Tetragonal ZrAg6Al from first principles

This crystal was modelled from ZrPt6Al (P4/mmm) by replacing Pt by Ag.

Method
Our DFT code relaxed the cell in r2SCAN, with our DFT code's soft PAW datasets, plane waves to 500 eV, Gaussian smearing of 0.1 eV. A copy was also relaxed with the hybrid HSE06 (our DFT code), PBEsol (our DFT code) and the machine-learned potential MACE-MPA-0.

Computing times, on virtual CPUs of a shared AMD EPYC server
Method | k-points | One run
r2SCAN (our DFT code) | 10×10×5 | 76 s on 1 CPU
PBEsol (our DFT code) | 10×10×5 | 32 s on 1 CPU
MGGAC (VASP) | 10×10×5 | not given
r2SCAN+SOC (our DFT code) | 10×10×5 | 64 s on 2 CPUs
HSE06 (our DFT code) | 8×8×4 | 50 s on 6 CPUs
MACE-MPA-0 | n/a | under 1 s on 1 CPU
One run is the wall time to compute the 8-atom cell from scratch, at fixed geometry with those k-points, plus any analysis of its bands, orbitals and charges, which differs between methods.

The cell's proportions changed by 56% as it relaxed. A machine-learned potential finds that this structure, once disturbed, distorts and gains at least 29 meV per atom. HSE06 tends to make a metal's bands too wide and its moments too large, so a GGA is often nearer to measurement. The density of states is a broadened average over interpolated bands, and can be 20% or more from the value at the Fermi level itself.

Properties
Property | Method and value
Formation energy (eV/atom) | r2SCAN gives −0.003, HSE06 gives −0.008, PBEsol gives −0.036, MACE-MPA-0 gives −0.010
Volume per atom (Å³) | r2SCAN gives 17.85, HSE06 gives 18.11, PBEsol gives 17.29, MACE-MPA-0 gives 18.26
Density of states at E_F (states/eV per atom) | r2SCAN gives 0.34, HSE06 gives 0.27, PBEsol gives 0.43
Highest phonon at Γ (cm⁻¹) | HSE06 gives 239, PBEsol gives 252, MACE-MPA-0 gives 213

It has no band gap in r2SCAN. It has none in HSE06 either.

Stability
At 0 K, r2SCAN finds almost no stiffness against one strain.

Structure
The crystal is tetragonal, P4/mmm (No. 123), with a = 4.845 Å, c = 6.082 Å. Its sites are Al 1b (0, 0, 1/2); Zr 1a (0, 0, 0); Ag 1c (1/2, 1/2, 0), 1d (1/2, 1/2, 1/2), 4i (0, 1/2, 0.258).